Relaxed structures: TaC

Films of TaC with (001) faces were cut to different thicknesses. Each has the bulk's composition, and bare surfaces. The in-plane lattice was held at the bulk's, and all atoms relaxed.

The (001) surface of TaC (Fm-3m), 6.7 Å film, relaxed in PBE (Quantum ESPRESSO):
6
Lattice="3.1641 0 0 0 3.1641 0 0 0 17.4774" pbc="T T F"
C 0 0 6.411
Ta 1.582 1.582 6.652
Ta 0 0 8.739
C 1.582 1.582 8.739
Ta 1.582 1.582 10.826
C 0 0 11.067

The (001) surface of TaC (Fm-3m), 11.2 Å film, relaxed in PBE (Quantum ESPRESSO):
10
Lattice="3.1641 0 0 0 3.1641 0 0 0 21.9549" pbc="T T F"
C 0 0 6.428
Ta 1.582 1.582 6.631
Ta 0 0 8.747
C 1.582 1.582 8.739
C 0 0 10.977
Ta 1.582 1.582 10.977
Ta 0 0 13.208
C 1.582 1.582 13.215
Ta 1.582 1.582 15.324
C 0 0 15.527
